Relaxed structures: TaNbC2

Biaxial strain was applied to TaNbC2 in the (0001) plane. Positive strain is tensile. The atoms and the rest of the lattice relaxed, so that the only stress is the imposed one.

TaNbC2 (P-6), relaxed in PBEsol (VASP):
{"group": "P-6", "cell": {"a": 5.255, "c": 5.984}, "sites": [["C", "6l", 0.0001, 0.4072, 0.2516], ["Nb", "1e", "2/3", "1/3", 0], ["Nb", "2g", 0, 0, 0.2388], ["Ta", "1c", "1/3", "2/3", 0], ["Ta", "1d", "1/3", "2/3", 0.5], ["Ta", "1f", "2/3", "1/3", 0.5]]}

TaNbC2 (P-6), +0.8% biaxial strain in the (0001) plane, relaxed in r2SCAN (VASP):
{"group": "P-6", "cell": {"a": 5.348, "c": 5.961}, "sites": [["C", "6l", 0.0004, 0.4022, 0.253], ["Nb", "1e", "2/3", "1/3", 0], ["Nb", "2g", 0, 0, 0.2337], ["Ta", "1c", "1/3", "2/3", 0], ["Ta", "1d", "1/3", "2/3", 0.5], ["Ta", "1f", "2/3", "1/3", 0.5]]}

TaNbC2 (P-6), +0.8% biaxial strain in the (0001) plane, relaxed in PBEsol (VASP) (doubtful: the cells may differ in a second way, such as a distortion that only some of them made, so their differences needn't come from the stated change):
{"group": "P-6", "cell": {"a": 5.3, "c": 5.937}, "sites": [["C", "6l", 0.0001, 0.4042, 0.2504], ["Nb", "1e", "2/3", "1/3", 0], ["Nb", "2g", 0, 0, 0.2484], ["Ta", "1c", "1/3", "2/3", 0], ["Ta", "1d", "1/3", "2/3", 0.5], ["Ta", "1f", "2/3", "1/3", 0.5]]}

TaNbC2 (P-6), +1.6% biaxial strain in the (0001) plane, relaxed in r2SCAN (VASP):
{"group": "P-6", "cell": {"a": 5.391, "c": 5.923}, "sites": [["C", "6l", 0.0005, 0.3999, 0.2534], ["Nb", "1e", "2/3", "1/3", 0], ["Nb", "2g", 0, 0, 0.232], ["Ta", "1c", "1/3", "2/3", 0], ["Ta", "1d", "1/3", "2/3", 0.5], ["Ta", "1f", "2/3", "1/3", 0.5]]}

TaNbC2 (P-6), +1.6% biaxial strain in the (0001) plane, relaxed in PBEsol (VASP) (doubtful: the cells may differ in a second way, such as a distortion that only some of them made, so their differences needn't come from the stated change):
{"group": "P-6", "cell": {"a": 5.342, "c": 5.9}, "sites": [["C", "6l", 0.0001, 0.402, 0.2504], ["Nb", "1e", "2/3", "1/3", 0], ["Nb", "2g", 0, 0, 0.2481], ["Ta", "1c", "1/3", "2/3", 0], ["Ta", "1d", "1/3", "2/3", 0.5], ["Ta", "1f", "2/3", "1/3", 0.5]]}

TaNbC2 (P-6), +2.4% biaxial strain in the (0001) plane, relaxed in r2SCAN (VASP):
{"group": "P-6", "cell": {"a": 5.433, "c": 5.891}, "sites": [["C", "6l", 0.0005, 0.398, 0.2536], ["Nb", "1e", "2/3", "1/3", 0], ["Nb", "2g", 0, 0, 0.2314], ["Ta", "1c", "1/3", "2/3", 0], ["Ta", "1d", "1/3", "2/3", 0.5], ["Ta", "1f", "2/3", "1/3", 0.5]]}

TaNbC2 (P-6), +2.4% biaxial strain in the (0001) plane, other dimensions held, relaxed in r2SCAN (VASP):
{"group": "P-6", "cell": {"a": 5.433, "c": 6.001}, "sites": [["C", "6l", 0.0006, 0.3996, 0.2538], ["Nb", "1e", "2/3", "1/3", 0], ["Nb", "2g", 0, 0, 0.2303], ["Ta", "1c", "1/3", "2/3", 0], ["Ta", "1d", "1/3", "2/3", 0.5], ["Ta", "1f", "2/3", "1/3", 0.5]]}

TaNbC2 (P-6), +2.4% biaxial strain in the (0001) plane, other dimensions held, relaxed in PBEsol (VASP):
{"group": "P-6", "cell": {"a": 5.384, "c": 5.98}, "sites": [["C", "6l", 0.0003, 0.4019, 0.2522], ["Nb", "1e", "2/3", "1/3", 0], ["Nb", "2g", 0, 0, 0.2364], ["Ta", "1c", "1/3", "2/3", 0], ["Ta", "1d", "1/3", "2/3", 0.5], ["Ta", "1f", "2/3", "1/3", 0.5]]}
